Relaxed structures: Ta3W3C2N4

The amount of V in Ta3W3C2N4 was varied, by putting it in place of one W atom (site 2 of 3) in cells of 48 and 24 atoms. In each cell the atoms and the lattice relaxed.

Ta3W3C2N4 (P3m1), relaxed in r2SCAN+D3(BJ)+SOC:
{"group": "P3m1", "cell": {"a": 2.911, "c": 17.101}, "sites": [["C", "1a", 0, 0, 0.5052], ["C", "1a", 0, 0, 0.9993], ["N", "1a", 0, 0, 0.1625], ["N", "1a", 0, 0, 0.3307], ["N", "1a", 0, 0, 0.6674], ["N", "1a", 0, 0, 0.8358], ["Ta", "1b", "1/3", "2/3", 0.2482], ["Ta", "1b", "1/3", "2/3", 0.4174], ["Ta", "1b", "1/3", "2/3", 0.751], ["W", "1b", "1/3", "2/3", 0.0809], ["W", "1b", "1/3", "2/3", 0.5837], ["W", "1b", "1/3", "2/3", 0.918]]}

V substituting for W (site 2 of 3) in Ta3W3C2N4 (P3m1), 8.33% V, relaxed in r2SCAN:
{"group": "P3m1", "cell": {"a": 5.834, "c": 17.117}, "sites": [["C", "1b", "1/3", "2/3", 0.5059], ["C", "1b", "1/3", "2/3", 0.9991], ["C", "3d", 0.331, 0.1655, 0.5063], ["C", "3d", 0.3332, 0.1666, 0.999], ["N", "1b", "1/3", "2/3", 0.1621], ["N", "1b", "1/3", "2/3", 0.3305], ["N", "1b", "1/3", "2/3", 0.667], ["N", "1b", "1/3", "2/3", 0.8359], ["N", "3d", 0.3326, 0.1663, 0.6672], ["N", "3d", 0.333, 0.1665, 0.8357], ["N", "3d", 0.3332, 0.1666, 0.3307], ["N", "3d", 0.3332, 0.1666, 0.1622], ["Ta", "1a", 0, 0, 0.2487], ["Ta", "1a", 0, 0, 0.4193], ["Ta", "1a", 0, 0, 0.7487], ["Ta", "3d", 0.5, 0, 0.2486], ["Ta", "3d", 0.5002, 0.0004, 0.4183], ["Ta", "3d", 0.5004, 0.0008, 0.7503], ["V", "1a", 0, 0, 0.5834], ["W", "1a", 0, 0, 0.0808], ["W", "1a", 0, 0, 0.9174], ["W", "3d", 0, 0.5, 0.9176], ["W", "3d", 0.5, 0, 0.0808], ["W", "3d", 0.5003, 0.0005, 0.5837]]}

V substituting for W (site 2 of 3) in Ta3W3C2N4 (P3m1), 8.33% V, relaxed in PBEsol:
{"group": "P3m1", "cell": {"a": 5.809, "c": 17.037}, "sites": [["C", "1b", "1/3", "2/3", 0.5056], ["C", "1b", "1/3", "2/3", 0.9991], ["C", "3d", 0.3305, 0.1653, 0.5062], ["C", "3d", 0.3332, 0.1666, 0.999], ["N", "1b", "1/3", "2/3", 0.1624], ["N", "1b", "1/3", "2/3", 0.3308], ["N", "1b", "1/3", "2/3", 0.6668], ["N", "1b", "1/3", "2/3", 0.8358], ["N", "3d", 0.3321, 0.166, 0.6668], ["N", "3d", 0.3329, 0.1665, 0.8355], ["N", "3d", 0.3332, 0.1666, 0.331], ["N", "3d", 0.3332, 0.1666, 0.1624], ["Ta", "1a", 0, 0, 0.2487], ["Ta", "1a", 0, 0, 0.4191], ["Ta", "1a", 0, 0, 0.7488], ["Ta", "3d", 0, 0.5, 0.2486], ["Ta", "3d", 0.5002, 0.0005, 0.4182], ["Ta", "3d", 0.5004, 0.0007, 0.7503], ["V", "1a", 0, 0, 0.5839], ["W", "1a", 0, 0, 0.081], ["W", "1a", 0, 0, 0.9172], ["W", "3d", 0.5, 0, 0.9174], ["W", "3d", 0.5, 0, 0.081], ["W", "3d", 0.5003, 0.0006, 0.584]]}

V substituting for W (site 2 of 3) in Ta3W3C2N4 (P3m1), 8.33% V, relaxed in r2SCAN+D3(BJ)+SOC:
{"group": "P3m1", "cell": {"a": 5.813, "c": 17.066}, "sites": [["C", "1b", "1/3", "2/3", 0.5058], ["C", "1b", "1/3", "2/3", 0.9991], ["C", "3d", 0.3308, 0.1654, 0.5063], ["C", "3d", 0.3332, 0.1666, 0.999], ["N", "1b", "1/3", "2/3", 0.1623], ["N", "1b", "1/3", "2/3", 0.3306], ["N", "1b", "1/3", "2/3", 0.6669], ["N", "1b", "1/3", "2/3", 0.8358], ["N", "3d", 0.3324, 0.1662, 0.667], ["N", "3d", 0.3329, 0.1665, 0.8356], ["N", "3d", 0.3332, 0.1666, 0.3308], ["N", "3d", 0.3332, 0.1666, 0.1623], ["Ta", "1a", 0, 0, 0.2488], ["Ta", "1a", 0, 0, 0.4193], ["Ta", "1a", 0, 0, 0.7487], ["Ta", "3d", 0.5, 0, 0.2486], ["Ta", "3d", 0.5002, 0.0004, 0.4183], ["Ta", "3d", 0.5004, 0.0008, 0.7502], ["V", "1a", 0, 0, 0.5834], ["W", "1a", 0, 0, 0.0809], ["W", "1a", 0, 0, 0.9173], ["W", "3d", 0, 0.5, 0.9175], ["W", "3d", 0.5, 0, 0.0809], ["W", "3d", 0.5003, 0.0005, 0.5837]]}

V substituting for W (site 2 of 3) in Ta3W3C2N4 (P3m1), 8.33% V, relaxed in HSE06:
{"group": "P3m1", "cell": {"a": 5.811, "c": 17.053}, "sites": [["C", "1b", "1/3", "2/3", 0.5061], ["C", "1b", "1/3", "2/3", 0.999], ["C", "3d", 0.3305, 0.1653, 0.5068], ["C", "3d", 0.3332, 0.1666, 0.9989], ["N", "1b", "1/3", "2/3", 0.1619], ["N", "1b", "1/3", "2/3", 0.3305], ["N", "1b", "1/3", "2/3", 0.6668], ["N", "1b", "1/3", "2/3", 0.8361], ["N", "3d", 0.3327, 0.1664, 0.667], ["N", "3d", 0.3329, 0.1665, 0.8359], ["N", "3d", 0.3332, 0.1666, 0.3306], ["N", "3d", 0.3332, 0.1666, 0.1619], ["Ta", "1a", 0, 0, 0.2487], ["Ta", "1a", 0, 0, 0.4193], ["Ta", "1a", 0, 0, 0.7486], ["Ta", "3d", 0.5, 0, 0.2485], ["Ta", "3d", 0.5002, 0.0004, 0.4183], ["Ta", "3d", 0.5004, 0.0009, 0.7503], ["V", "1a", 0, 0, 0.5832], ["W", "1a", 0, 0, 0.0808], ["W", "1a", 0, 0, 0.9173], ["W", "3d", 0, 0.5, 0.9175], ["W", "3d", 0.5, 0, 0.0808], ["W", "3d", 0.5002, 0.0004, 0.584]]}

V substituting for W (site 2 of 3) in Ta3W3C2N4 (P3m1), 16.7% V, relaxed in r2SCAN:
24
Lattice="2.9162 0 0 -1.4581 2.5255 0 0 0 34.1001" pbc="T T T"
C 0 0 0.031
W 0 1.684 1.436
N 0 0 2.821
Ta 0 1.684 4.311
N 0 0 5.699
Ta 0 1.684 7.228
C 0 0 8.669
V 0 1.684 9.933
N 0 0 11.327
Ta 0 1.684 12.692
N 0 0 14.197
W 0 1.684 15.575
C 0 0 16.981
W 0 1.684 18.374
N 0 0 19.773
Ta 0 1.684 21.244
N 0 0 22.661
Ta 0 1.684 24.149
C 0 0 25.658
W 0 1.684 27.003
N 0 0 28.441
Ta 0 1.684 29.874
N 0 0 31.332
W 0 1.684 32.739

V substituting for W (site 2 of 3) in Ta3W3C2N4 (P3m1), 16.7% V, relaxed in PBEsol:
24
Lattice="2.9036 0 0 -1.4518 2.5146 0 0 0 33.9353" pbc="T T T"
C 0 0 0.035
W 0 1.676 1.435
N 0 0 2.817
Ta 0 1.676 4.293
N 0 0 5.682
Ta 0 1.676 7.193
C 0 0 8.628
V 0 1.676 9.893
N 0 0 11.258
Ta 0 1.676 12.629
N 0 0 14.118
W 0 1.676 15.495
C 0 0 16.895
W 0 1.676 18.286
N 0 0 19.679
Ta 0 1.676 21.139
N 0 0 22.553
Ta 0 1.676 24.029
C 0 0 25.529
W 0 1.676 26.876
N 0 0 28.303
Ta 0 1.676 29.732
N 0 0 31.181
W 0 1.676 32.58

V substituting for W (site 2 of 3) in Ta3W3C2N4 (P3m1), 16.7% V, relaxed in r2SCAN+D3(BJ)+SOC:
24
Lattice="2.9057 0 0 -1.4529 2.5164 0 0 0 33.9987" pbc="T T T"
C 0 0 0.033
W 0 1.678 1.435
N 0 0 2.817
Ta 0 1.678 4.301
N 0 0 5.687
Ta 0 1.678 7.207
C 0 0 8.645
V 0 1.678 9.905
N 0 0 11.289
Ta 0 1.678 12.653
N 0 0 14.15
W 0 1.678 15.527
C 0 0 16.93
W 0 1.678 18.32
N 0 0 19.716
Ta 0 1.678 21.181
N 0 0 22.594
Ta 0 1.678 24.077
C 0 0 25.58
W 0 1.678 26.922
N 0 0 28.353
Ta 0 1.678 29.785
N 0 0 31.237
W 0 1.678 32.642

V substituting for W (site 2 of 3) in Ta3W3C2N4 (P3m1), 16.7% V, relaxed in HSE06:
24
Lattice="2.9047 0 0 -1.4524 2.5156 0 0 0 33.9759" pbc="T T T"
C 0 0 0.029
W 0 1.677 1.432
N 0 0 2.802
Ta 0 1.677 4.296
N 0 0 5.676
Ta 0 1.677 7.205
C 0 0 8.652
V 0 1.677 9.896
N 0 0 11.283
Ta 0 1.677 12.643
N 0 0 14.153
W 0 1.677 15.515
C 0 0 16.918
W 0 1.677 18.309
N 0 0 19.695
Ta 0 1.677 21.166
N 0 0 22.578
Ta 0 1.677 24.06
C 0 0 25.57
W 0 1.677 26.908
N 0 0 28.332
Ta 0 1.677 29.766
N 0 0 31.222
W 0 1.677 32.617
